Crystal record: Na3AuH4O4 (Cm)

This crystal was derived from Na3AgH4O4 (Cm; itself made from NaOH by substitution) by replacing Ag by Au.

Method
The geometry is from PBEsol (GPAW, 800 eV cutoff) under symmetry constraints. Single-point runs followed with the hybrid HSE06@PBE (GPAW) and r2SCAN (VASP).

Computing times, on virtual CPUs of a shared server
Method | k-points | One run
PBEsol (GPAW) | 5×5×8 | 4.8 min on 2 CPUs
r2SCAN (VASP) | 5×5×8 | not given
HSE06@PBE (GPAW) | 3×3×4 | 4.8 min on 2 CPUs
One run is the wall time to compute the 12-atom cell from scratch, at fixed geometry with those k-points, plus any analysis of its bands, orbitals and charges, which differs between methods.

An atom moved by 1.1 Å as the cell relaxed, so its bonds may not be those that it was built with. A machine-learned potential finds that this structure, once disturbed, distorts and gains at least 102 meV per atom.

Structure
data_Na3AuH4O4
_symmetry_space_group_name_H-M 'Cm'
_symmetry_Int_Tables_number 8
_cell_length_a 11.016
_cell_length_b 6.61
_cell_length_c 3.576
_cell_angle_alpha 90
_cell_angle_beta 108.49
_cell_angle_gamma 90
loop_
_atom_site_label
_atom_site_fract_x
_atom_site_fract_y
_atom_site_fract_z
H1 0.2253 0 0.8318
H2 0.4268 0.1955 0.0526
H3 0.8359 0 0.9691
O1 0.0129 0.2383 0.161
O2 0.3165 0 0.8432
O3 0.7418 0 0.8777
Na1 0.5261 0 0.6657
Na2 0.2335 0.2657 0.3655
Au1 0.0078 0 0.6544

Properties
Property | Method and value
Band gap (eV) | PBEsol gives 0.17, HSE06@PBE gives 1.35, r2SCAN gives 0.48
Formation energy (eV/atom) | PBEsol gives −1.041
Volume per atom (Å³) | PBEsol gives 10.29

The PBEsol gap is so narrow that the bands may be crossed or inverted. The machine-learned potential SevenNet-l3i5 has no result, as it relaxes the parent to another structure.